Relaxed structures: TiNbNiSi3

In TiNbNiSi3, every Nb atom was replaced by V, Zr, Ta or W. Each began in the structure of TiNbNiSi3, and the atoms and the lattice relaxed within its symmetry.

TiNbNiSi3 (Amm2), unstable to distortion according to a learned potential, relaxed in PBEsol (VASP):
{"group": "Amm2", "cell": {"a": 3.538, "b": 3.537, "c": 13.232}, "sites": [["Nb", "2a", 0, 0, 0.8983], ["Ni", "2a", 0, 0, 0.231], ["Si", "2a", 0, 0, 0.5856], ["Si", "2b", 0.5, 0, 0.4426], ["Si", "2b", 0.5, 0, 0.7497], ["Ti", "2b", 0.5, 0, 0.0929]]}

TiNbNiSi3 (Amm2), unstable to distortion according to a learned potential, relaxed in BEEF-vdW (VASP):
{"group": "Amm2", "cell": {"a": 3.558, "b": 3.581, "c": 13.367}, "sites": [["Nb", "2a", 0, 0, 0.1011], ["Ni", "2a", 0, 0, 0.7679], ["Si", "2a", 0, 0, 0.4159], ["Si", "2b", 0.5, 0, 0.2505], ["Si", "2b", 0.5, 0, 0.5571], ["Ti", "2b", 0.5, 0, 0.9076]]}

TiVNiSi3 (Amm2), relaxed in PBEsol (VASP):
{"group": "Amm2", "cell": {"a": 3.382, "b": 3.633, "c": 12.364}, "sites": [["Ni", "2a", 0, 0, 0.7399], ["Si", "2a", 0, 0, 0.4285], ["Si", "2b", 0.5, 0, 0.2464], ["Si", "2b", 0.5, 0, 0.5887], ["Ti", "2b", 0.5, 0, 0.9104], ["V", "2a", 0, 0, 0.0862]]}

TiVNiSi3 (Amm2), relaxed in BEEF-vdW (VASP):
{"group": "Amm2", "cell": {"a": 3.416, "b": 3.656, "c": 12.519}, "sites": [["Ni", "2a", 0, 0, 0.7408], ["Si", "2a", 0, 0, 0.4293], ["Si", "2b", 0.5, 0, 0.2461], ["Si", "2b", 0.5, 0, 0.5867], ["Ti", "2b", 0.5, 0, 0.9105], ["V", "2a", 0, 0, 0.0866]]}

TiZrNiSi3 (Amm2), relaxed in r2SCAN (VASP):
{"group": "Amm2", "cell": {"a": 3.613, "b": 3.621, "c": 13.9}, "sites": [["Ni", "2a", 0, 0, 0.7805], ["Si", "2a", 0, 0, 0.4097], ["Si", "2b", 0.5, 0, 0.2587], ["Si", "2b", 0.5, 0, 0.5405], ["Ti", "2b", 0.5, 0, 0.9048], ["Zr", "2a", 0, 0, 0.1059]]}

TiZrNiSi3 (Amm2), relaxed in PBEsol (VASP):
{"group": "Amm2", "cell": {"a": 3.623, "b": 3.59, "c": 13.679}, "sites": [["Ni", "2a", 0, 0, 0.221], ["Si", "2a", 0, 0, 0.5885], ["Si", "2b", 0.5, 0, 0.4562], ["Si", "2b", 0.5, 0, 0.7432], ["Ti", "2b", 0.5, 0, 0.096], ["Zr", "2a", 0, 0, 0.895]]}

TiZrNiSi3 (Amm2), relaxed in BEEF-vdW (VASP):
{"group": "Amm2", "cell": {"a": 3.634, "b": 3.638, "c": 13.851}, "sites": [["Ni", "2a", 0, 0, 0.7773], ["Si", "2a", 0, 0, 0.4127], ["Si", "2b", 0.5, 0, 0.2577], ["Si", "2b", 0.5, 0, 0.5429], ["Ti", "2b", 0.5, 0, 0.9047], ["Zr", "2a", 0, 0, 0.1047]]}

TiTaNiSi3 (Amm2), unstable to distortion according to a learned potential, relaxed in PBEsol (VASP):
{"group": "Amm2", "cell": {"a": 3.537, "b": 3.527, "c": 13.259}, "sites": [["Ni", "2a", 0, 0, 0.2309], ["Si", "2a", 0, 0, 0.5882], ["Si", "2b", 0.5, 0, 0.4434], ["Si", "2b", 0.5, 0, 0.7489], ["Ta", "2a", 0, 0, 0.8971], ["Ti", "2b", 0.5, 0, 0.0915]]}

TiTaNiSi3 (Amm2), unstable to distortion according to a learned potential, relaxed in BEEF-vdW (VASP):
{"group": "Amm2", "cell": {"a": 3.555, "b": 3.57, "c": 13.392}, "sites": [["Ni", "2a", 0, 0, 0.7682], ["Si", "2a", 0, 0, 0.413], ["Si", "2b", 0.5, 0, 0.2513], ["Si", "2b", 0.5, 0, 0.5562], ["Ta", "2a", 0, 0, 0.1024], ["Ti", "2b", 0.5, 0, 0.909]]}

TiWNiSi3 (Amm2), unstable to distortion according to a learned potential, relaxed in PBEsol (VASP):
{"group": "Amm2", "cell": {"a": 3.428, "b": 3.507, "c": 13.29}, "sites": [["Ni", "2a", 0, 0, 0.7673], ["Si", "2a", 0, 0, 0.4022], ["Si", "2b", 0.5, 0, 0.2511], ["Si", "2b", 0.5, 0, 0.5575], ["Ti", "2b", 0.5, 0, 0.9152], ["W", "2a", 0, 0, 0.1067]]}

TiWNiSi3 (Amm2), unstable to distortion according to a learned potential, relaxed in BEEF-vdW (VASP):
{"group": "Amm2", "cell": {"a": 3.447, "b": 3.551, "c": 13.399}, "sites": [["Ni", "2a", 0, 0, 0.7667], ["Si", "2a", 0, 0, 0.4034], ["Si", "2b", 0.5, 0, 0.2512], ["Si", "2b", 0.5, 0, 0.5572], ["Ti", "2b", 0.5, 0, 0.9153], ["W", "2a", 0, 0, 0.1061]]}

TiVNiSi3 (Amm2), held on the lattice of TiNbNiSi3, relaxed in r2SCAN (VASP):
{"group": "Amm2", "cell": {"a": 3.539, "b": 3.562, "c": 13.339}, "sites": [["Ni", "2a", 0, 0, 0.7338], ["Si", "2a", 0, 0, 0.4427], ["Si", "2b", 0.5, 0, 0.2412], ["Si", "2b", 0.5, 0, 0.59], ["Ti", "2b", 0.5, 0, 0.9057], ["V", "2a", 0, 0, 0.0866]]}

TiVNiSi3 (Amm2), held on the lattice of TiNbNiSi3, relaxed in PBEsol (VASP):
{"group": "Amm2", "cell": {"a": 3.538, "b": 3.537, "c": 13.232}, "sites": [["Ni", "2a", 0, 0, 0.2624], ["Si", "2a", 0, 0, 0.5615], ["Si", "2b", 0.5, 0, 0.4132], ["Si", "2b", 0.5, 0, 0.7563], ["Ti", "2b", 0.5, 0, 0.0941], ["V", "2a", 0, 0, 0.9123]]}

TiVNiSi3 (Amm2), held on the lattice of TiNbNiSi3, relaxed in BEEF-vdW (VASP):
{"group": "Amm2", "cell": {"a": 3.557, "b": 3.582, "c": 13.368}, "sites": [["Ni", "2a", 0, 0, 0.7388], ["Si", "2a", 0, 0, 0.4393], ["Si", "2b", 0.5, 0, 0.2426], ["Si", "2b", 0.5, 0, 0.585], ["Ti", "2b", 0.5, 0, 0.9065], ["V", "2a", 0, 0, 0.0877]]}
